Relaxed structures: Ge6SiC5

Hydrostatic pressure was applied to Ge6SiC5. The atoms and the lattice relaxed at each pressure.

Ge6SiC5 (Cm), unstable to distortion according to a learned potential, relaxed in PBEsol:
{"group": "Cm", "cell": {"a": 11.806, "b": 3.07, "c": 9.625, "beta": 114.62}, "sites": [["C", "2a", 0.18, 0, 0.9501], ["C", "2a", 0.1807, 0.5, 0.8634], ["C", "2a", 0.1888, 0, 0.4817], ["C", "2a", 0.2863, 0, 0.6398], ["C", "2a", 0.3343, 0.5, 0.2956], ["Ge", "2a", 0.0056, 0, 0.4766], ["Ge", "2a", 0.0096, 0.5, 0.1295], ["Ge", "2a", 0.1951, 0.5, 0.3609], ["Ge", "2a", 0.2973, 0.5, 0.768], ["Ge", "2a", 0.3185, 0, 0.1628], ["Ge", "2a", 0.4892, 0, 0.6815], ["Si", "2a", 0.0146, 0, 0.9401]]}

Ge6SiC5 (Cm), at 4 GPa, relaxed in r2SCAN:
{"group": "Cm", "cell": {"a": 11.693, "b": 3.067, "c": 9.533, "beta": 114.59}, "sites": [["C", "2a", 0.1803, 0, 0.9518], ["C", "2a", 0.1804, 0.5, 0.8617], ["C", "2a", 0.186, 0, 0.4798], ["C", "2a", 0.2873, 0, 0.6394], ["C", "2a", 0.3353, 0.5, 0.2969], ["Ge", "2a", 0.0055, 0, 0.4799], ["Ge", "2a", 0.0096, 0.5, 0.1278], ["Ge", "2a", 0.1938, 0.5, 0.3597], ["Ge", "2a", 0.2982, 0.5, 0.7679], ["Ge", "2a", 0.3202, 0, 0.1638], ["Ge", "2a", 0.4889, 0, 0.6809], ["Si", "2a", 0.0145, 0, 0.9405]]}

Ge6SiC5 (Cm), at 4 GPa, relaxed in PBEsol:
{"group": "Cm", "cell": {"a": 11.687, "b": 3.036, "c": 9.552, "beta": 114.67}, "sites": [["C", "2a", 0.1801, 0, 0.9499], ["C", "2a", 0.1802, 0.5, 0.8633], ["C", "2a", 0.1873, 0, 0.4812], ["C", "2a", 0.2876, 0, 0.6395], ["C", "2a", 0.3354, 0.5, 0.2969], ["Ge", "2a", 0.0065, 0, 0.4777], ["Ge", "2a", 0.0095, 0.5, 0.1292], ["Ge", "2a", 0.1949, 0.5, 0.3601], ["Ge", "2a", 0.2974, 0.5, 0.7685], ["Ge", "2a", 0.3187, 0, 0.1628], ["Ge", "2a", 0.4883, 0, 0.6815], ["Si", "2a", 0.014, 0, 0.9393]]}

Ge6SiC5 (Cm), at 8 GPa, relaxed in r2SCAN:
{"group": "Cm", "cell": {"a": 11.595, "b": 3.036, "c": 9.47, "beta": 114.6}, "sites": [["C", "2a", 0.1804, 0.5, 0.8621], ["C", "2a", 0.1807, 0, 0.9518], ["C", "2a", 0.1847, 0, 0.4793], ["C", "2a", 0.2881, 0, 0.6389], ["C", "2a", 0.3361, 0.5, 0.298], ["Ge", "2a", 0.006, 0, 0.4807], ["Ge", "2a", 0.0095, 0.5, 0.1274], ["Ge", "2a", 0.1935, 0.5, 0.359], ["Ge", "2a", 0.2982, 0.5, 0.7682], ["Ge", "2a", 0.3204, 0, 0.1639], ["Ge", "2a", 0.4881, 0, 0.6812], ["Si", "2a", 0.0143, 0, 0.9395]]}

Ge6SiC5 (Cm), at 8 GPa, relaxed in PBEsol:
{"group": "Cm", "cell": {"a": 11.581, "b": 3.005, "c": 9.495, "beta": 114.71}, "sites": [["C", "2a", 0.1802, 0.5, 0.8638], ["C", "2a", 0.1805, 0, 0.95], ["C", "2a", 0.186, 0, 0.4806], ["C", "2a", 0.2886, 0, 0.639], ["C", "2a", 0.3363, 0.5, 0.298], ["Ge", "2a", 0.007, 0, 0.4785], ["Ge", "2a", 0.0094, 0.5, 0.1287], ["Ge", "2a", 0.1946, 0.5, 0.3595], ["Ge", "2a", 0.2973, 0.5, 0.7687], ["Ge", "2a", 0.319, 0, 0.163], ["Ge", "2a", 0.4873, 0, 0.6815], ["Si", "2a", 0.0139, 0, 0.9387]]}

Ge6SiC5 (Cm), at 12 GPa, relaxed in r2SCAN:
{"group": "Cm", "cell": {"a": 11.512, "b": 3.008, "c": 9.412, "beta": 114.62}, "sites": [["C", "2a", 0.1803, 0.5, 0.8623], ["C", "2a", 0.1809, 0, 0.9517], ["C", "2a", 0.1838, 0, 0.479], ["C", "2a", 0.289, 0, 0.6386], ["C", "2a", 0.3366, 0.5, 0.2988], ["Ge", "2a", 0.0064, 0, 0.4812], ["Ge", "2a", 0.0094, 0.5, 0.1272], ["Ge", "2a", 0.1933, 0.5, 0.3585], ["Ge", "2a", 0.2982, 0.5, 0.7685], ["Ge", "2a", 0.3206, 0, 0.1639], ["Ge", "2a", 0.4875, 0, 0.6814], ["Si", "2a", 0.014, 0, 0.9389]]}

Ge6SiC5 (Cm), at 12 GPa, relaxed in PBEsol:
{"group": "Cm", "cell": {"a": 11.496, "b": 2.978, "c": 9.437, "beta": 114.74}, "sites": [["C", "2a", 0.1797, 0.5, 0.8637], ["C", "2a", 0.1805, 0, 0.9498], ["C", "2a", 0.1853, 0, 0.4804], ["C", "2a", 0.2895, 0, 0.6388], ["C", "2a", 0.3369, 0.5, 0.2988], ["Ge", "2a", 0.0075, 0, 0.4789], ["Ge", "2a", 0.0093, 0.5, 0.1288], ["Ge", "2a", 0.1945, 0.5, 0.359], ["Ge", "2a", 0.2973, 0.5, 0.7691], ["Ge", "2a", 0.319, 0, 0.1629], ["Ge", "2a", 0.4869, 0, 0.6813], ["Si", "2a", 0.0136, 0, 0.9385]]}
